Crystal record: Sn5Zn3O8 (P4mm)

The starting structure is that of SnO (P4/nmm), with 3/8 of the Sn replaced by Zn in one ordered arrangement.

We optimised the atoms and lattice with plane-wave rev-vdW-DF2 in VASP, keeping the symmetry.

Computing times, on virtual CPUs of a shared server
Method | k-points | One run
rev-vdW-DF2 (VASP) | 9×9×2 | 3.2 min on 8 CPUs
One run is the wall time to compute the 16-atom cell from scratch, at fixed geometry with those k-points, plus any analysis of its bands, orbitals and charges, which differs between methods.

A machine-learned potential finds that this structure, once disturbed, distorts and gains at least 41 meV per atom.

The crystal is tetragonal (P4mm). Its primitive cell in fractional coordinates:
a, b, c = 3.898, 3.898, 18.194 Å; α, β, γ = 90°, 90°, 90°
O 0.5 0 0.9982
O 0 0.5 0.9982
O 0.5 0 0.2598
O 0 0.5 0.2598
O 0.5 0 0.5034
O 0 0.5 0.5034
O 0.5 0 0.7458
O 0 0.5 0.7458
Zn 0.5 0.5 0.5304
Zn 0 0 0.4791
Zn 0 0 0.7743
Sn 0 0 0.0622
Sn 0.5 0.5 0.1965
Sn 0 0 0.3222
Sn 0.5 0.5 0.6854
Sn 0.5 0.5 0.9357

Zn has 4 O at 2.00 to 2.02 Å; Sn has 4 O at 2.24 to 2.27 Å.

Method | Formation energy (eV/atom) | Volume per atom (Å³)
rev-vdW-DF2 | −1.330 | 17.28

It has no band gap in rev-vdW-DF2.